Relaxed structures: W3Ru

Shear strain was applied to W3Ru between [010] and [100]. The strain is the decrease of the right angle between them, in hundredths of a radian. Indices refer to the conventional cell of the ordered crystal (P2/m). On the cubic axes of the simpler crystal in which Ru and W aren't told apart, [010] is of the type <110> and [100] is of the type <111>. Only the atoms relaxed in the strained cells.

W3Ru (P2/m), relaxed in r2SCAN (VASP):
{"group": "P2/m", "cell": {"a": 2.746, "b": 4.411, "c": 5.189, "beta": 100.5}, "sites": [["Ru", "1e", 0.5, 0.5, 0], ["W", "1f", 0, 0.5, 0.5], ["W", "2m", 0.2351, 0, 0.2505]]}

W3Ru (P2/m), +1.2% shear strain between [010] and [100], relaxed in r2SCAN (VASP):
{"group": "P-1", "cell": {"a": 2.746, "b": 4.412, "c": 5.189, "alpha": 89.87, "beta": 79.5, "gamma": 89.31}, "sites": [["Ru", "1e", 0.5, 0.5, 0], ["W", "1g", 0, 0.5, 0.5], ["W", "2i", 0.2352, 0.0004, 0.7495]]}

W3Ru (P2/m), +1.2% shear strain between [010] and [100], relaxed in PBE (Quantum ESPRESSO):
{"group": "P-1", "cell": {"a": 2.754, "b": 4.427, "c": 5.21, "alpha": 89.88, "beta": 79.56, "gamma": 89.31}, "sites": [["Ru", "1e", 0.5, 0.5, 0], ["W", "1g", 0, 0.5, 0.5], ["W", "2i", 0.2352, 0.0004, 0.7494]]}

W3Ru (P2/m), +1.2% shear strain between [010] and [100], relaxed in PBEsol (CP2K):
{"group": "P-1", "cell": {"a": 2.728, "b": 4.384, "c": 5.158, "alpha": 89.88, "beta": 79.58, "gamma": 89.31}, "sites": [["Ru", "1e", 0.5, 0.5, 0], ["W", "1g", 0, 0.5, 0.5], ["W", "2i", 0.2352, 0.0004, 0.7493]]}

W3Ru (P2/m), +2.4% shear strain between [010] and [100], relaxed in r2SCAN (VASP):
{"group": "P-1", "cell": {"a": 2.746, "b": 4.412, "c": 5.189, "alpha": 89.75, "beta": 79.5, "gamma": 88.62}, "sites": [["Ru", "1e", 0.5, 0.5, 0], ["W", "1g", 0, 0.5, 0.5], ["W", "2i", 0.2354, 0.0007, 0.7495]]}

W3Ru (P2/m), +2.4% shear strain between [010] and [100], relaxed in PBE (Quantum ESPRESSO):
{"group": "P-1", "cell": {"a": 2.754, "b": 4.428, "c": 5.21, "alpha": 89.75, "beta": 79.56, "gamma": 88.62}, "sites": [["Ru", "1e", 0.5, 0.5, 0], ["W", "1g", 0, 0.5, 0.5], ["W", "2i", 0.2355, 0.0008, 0.7494]]}

W3Ru (P2/m), +2.4% shear strain between [010] and [100], relaxed in PBEsol (CP2K):
{"group": "P-1", "cell": {"a": 2.728, "b": 4.384, "c": 5.158, "alpha": 89.75, "beta": 79.58, "gamma": 88.62}, "sites": [["Ru", "1e", 0.5, 0.5, 0], ["W", "1g", 0, 0.5, 0.5], ["W", "2i", 0.2354, 0.0008, 0.7494]]}

W3Ru (P2/m), +3.6% shear strain between [010] and [100], relaxed in r2SCAN (VASP):
{"group": "P-1", "cell": {"a": 2.747, "b": 4.412, "c": 5.189, "alpha": 89.62, "beta": 79.5, "gamma": 87.94}, "sites": [["Ru", "1e", 0.5, 0.5, 0], ["W", "1g", 0, 0.5, 0.5], ["W", "2i", 0.2358, 0.0011, 0.7495]]}

W3Ru (P2/m), +3.6% shear strain between [010] and [100], relaxed in PBE (Quantum ESPRESSO):
{"group": "P-1", "cell": {"a": 2.754, "b": 4.428, "c": 5.21, "alpha": 89.63, "beta": 79.55, "gamma": 87.94}, "sites": [["Ru", "1e", 0.5, 0.5, 0], ["W", "1g", 0, 0.5, 0.5], ["W", "2i", 0.2359, 0.0011, 0.7494]]}

W3Ru (P2/m), +3.6% shear strain between [010] and [100], relaxed in PBEsol (CP2K):
{"group": "P-1", "cell": {"a": 2.728, "b": 4.384, "c": 5.158, "alpha": 89.63, "beta": 79.58, "gamma": 87.94}, "sites": [["Ru", "1e", 0.5, 0.5, 0], ["W", "1g", 0, 0.5, 0.5], ["W", "2i", 0.2359, 0.0012, 0.7494]]}
